Relaxed structures: Ga4TeSeS2

Biaxial strain was applied to Ga4TeSeS2 in the (0001) plane. Positive strain is tensile. Indices refer to the conventional cell of the ordered crystal (P3m1). The atoms and the rest of the lattice relaxed, so that the only stress is the imposed one.

Ga4TeSeS2 (P3m1), relaxed in rVV10:
{"group": "P3m1", "cell": {"a": 3.841, "c": 15.906}, "sites": [["Ga", "1b", "1/3", "2/3", 0.4354], ["Ga", "1b", "1/3", "2/3", 0.5915], ["Ga", "1c", "2/3", "1/3", 0.0607], ["Ga", "1c", "2/3", "1/3", 0.9053], ["S", "1a", 0, 0, 0.6539], ["S", "1b", "1/3", "2/3", 0.8423], ["Se", "1a", 0, 0, 0.361], ["Te", "1b", "1/3", "2/3", 0.1499]]}

Ga4TeSeS2 (P3m1), +0.5% biaxial strain in the (0001) plane, relaxed in rVV10:
{"group": "P3m1", "cell": {"a": 3.861, "c": 15.85}, "sites": [["Ga", "1b", "1/3", "2/3", 0.4352], ["Ga", "1b", "1/3", "2/3", 0.5919], ["Ga", "1c", "2/3", "1/3", 0.0609], ["Ga", "1c", "2/3", "1/3", 0.9049], ["S", "1a", 0, 0, 0.6539], ["S", "1b", "1/3", "2/3", 0.8423], ["Se", "1a", 0, 0, 0.361], ["Te", "1b", "1/3", "2/3", 0.1498]]}

Ga4TeSeS2 (P3m1), +1% biaxial strain in the (0001) plane, relaxed in rVV10:
{"group": "P3m1", "cell": {"a": 3.88, "c": 15.791}, "sites": [["Ga", "1b", "1/3", "2/3", 0.435], ["Ga", "1b", "1/3", "2/3", 0.5924], ["Ga", "1c", "2/3", "1/3", 0.0612], ["Ga", "1c", "2/3", "1/3", 0.9045], ["S", "1a", 0, 0, 0.6539], ["S", "1b", "1/3", "2/3", 0.8423], ["Se", "1a", 0, 0, 0.361], ["Te", "1b", "1/3", "2/3", 0.1498]]}

Ga4TeSeS2 (P3m1), +1.5% biaxial strain in the (0001) plane, relaxed in rVV10:
{"group": "P3m1", "cell": {"a": 3.899, "c": 15.73}, "sites": [["Ga", "1b", "1/3", "2/3", 0.4348], ["Ga", "1b", "1/3", "2/3", 0.5928], ["Ga", "1c", "2/3", "1/3", 0.0614], ["Ga", "1c", "2/3", "1/3", 0.904], ["S", "1a", 0, 0, 0.654], ["S", "1b", "1/3", "2/3", 0.8422], ["Se", "1a", 0, 0, 0.3611], ["Te", "1b", "1/3", "2/3", 0.1498]]}

Ga4TeSeS2 (P3m1), +1.5% biaxial strain in the (0001) plane, other dimensions held, relaxed in rVV10:
{"group": "P3m1", "cell": {"a": 3.899, "c": 15.907}, "sites": [["Ga", "1b", "1/3", "2/3", 0.4353], ["Ga", "1b", "1/3", "2/3", 0.5919], ["Ga", "1c", "2/3", "1/3", 0.0609], ["Ga", "1c", "2/3", "1/3", 0.905], ["S", "1a", 0, 0, 0.6526], ["S", "1b", "1/3", "2/3", 0.8435], ["Se", "1a", 0, 0, 0.3623], ["Te", "1b", "1/3", "2/3", 0.1485]]}
